TiNbCoNiCu2 (P3m1)

TiNbCoNiCu2 was modelled from TiNbNi2Zn2 (P-3m1) by replacing Zn by Cu, then making a 1 + 1 superlattice of Ni and Co (0001) planes.

Method
The geometry is from r2SCAN (VASP, 500 eV cutoff) under symmetry constraints. Values from PBEsol (GPAW), the machine-learned potential MACE-MPA-0 and BEEF-vdW (VASP) follow a separate relaxation.

Computing times, on virtual CPUs of a shared Intel Xeon server
Method | k-points | One run
r2SCAN (VASP) | 11×11×8 | not given
r2SCAN (GPAW) | 11×11×8 | 2.1 min on 8 CPUs
PBEsol (GPAW) | 11×11×8 | 1.9 min on 4 CPUs
BEEF-vdW (VASP) | 11×11×8 | not given
SCAN (VASP) | 11×11×8 | not given
MACE-MPA-0 | n/a | under 1 s on 1 CPU
One run is the wall time to compute the 6-atom cell from scratch, at fixed geometry with those k-points, plus any analysis of its bands, orbitals and charges, which differs between methods.

The properties listed below are for a state with no moment on Co or Ni. BEEF-vdW is a GGA with nonlocal correlation for dispersion forces, fitted with surface chemistry in mind. The density of states is a broadened average over interpolated bands, and can be 20% or more from the value at the Fermi level itself.

Structure
The crystal is trigonal (P3m1). Its primitive cell in fractional coordinates:
a, b, c = 4.157, 4.157, 5.136 Å; α, β, γ = 90°, 90°, 120°
Ti 0 0 0.9984
Co 0.3333 0.6667 0.3229
Ni 0.6667 0.3333 0.6868
Cu 0.3333 0.6667 0.8137
Cu 0.6667 0.3333 0.1879
Nb 0 0 0.4903

Properties
Property | r2SCAN | PBEsol | MACE-MPA-0 | BEEF-vdW
Formation energy (eV/atom) | −0.019 | −0.088 | −0.087 | −0.054
Volume per atom (Å³) | 12.81 | 12.62 | 13.25 | 13.30
Bulk modulus (GPa) | n/a | n/a | 163 | n/a
Density of states within 0.4 eV of E_F (states/eV per atom) | 0.79 | 0.85 | n/a | 0.90

It has no band gap in r2SCAN.

Stability
At 0 K, MACE-MPA-0 finds it unstable, with imaginary vibration in a supercell of 48 atoms (down to 45i cm⁻¹).